Crystal record: InW3 (Fm-3m)

This crystal was modelled from W (Im-3m) by replacing 25% of the W by In in an ordered pattern.

We optimised the atoms and lattice with plane-wave PBE, keeping the symmetry. For comparison we relaxed it with the machine-learned potential PET-MAD-S 1.6.

Computing times, on virtual CPUs of a shared Intel Xeon (Granite Rapids) server
Method | k-points | One run
PBE | 12×12×12 | 21 s on 1 CPU
PET-MAD-S 1.6 | n/a | under 1 s on 1 CPU
One run is the wall time to compute the 4-atom cell from scratch, at fixed geometry with those k-points, plus any analysis of its bands, orbitals and charges, which differs between methods.

A machine-learned potential finds that this structure, once disturbed, distorts and gains at least 82 meV per atom. The density of states is a broadened average over interpolated bands, and can be 20% or more from the value at the Fermi level itself.

The crystal is cubic (Fm-3m). Its primitive cell in fractional coordinates:
a, b, c = 4.594, 4.594, 4.594 Å; α, β, γ = 60°, 120°, 90°
In 0 0 0
W 0.25 0.25 0.5
W 0.5 0.5 0
W 0.75 0.75 0.5

At 0 K, PBE finds no imaginary vibration at the zone centre. In PBE it is unstable against its elements.

Property | Method and value
Formation energy (eV/atom) | PBE gives 0.597, PET-MAD-S 1.6 gives 0.595
Volume per atom (Å³) | PBE gives 17.14, PET-MAD-S 1.6 gives 16.89
Bulk modulus (GPa) | PBE gives 232, PET-MAD-S 1.6 gives 244
Density of states within 0.4 eV of E_F (states/eV per atom) | PBE gives 0.82
Shear modulus (GPa) | PBE gives 48, PET-MAD-S 1.6 gives 51

It has no band gap in PBE, and the states at the Fermi level are mainly W d.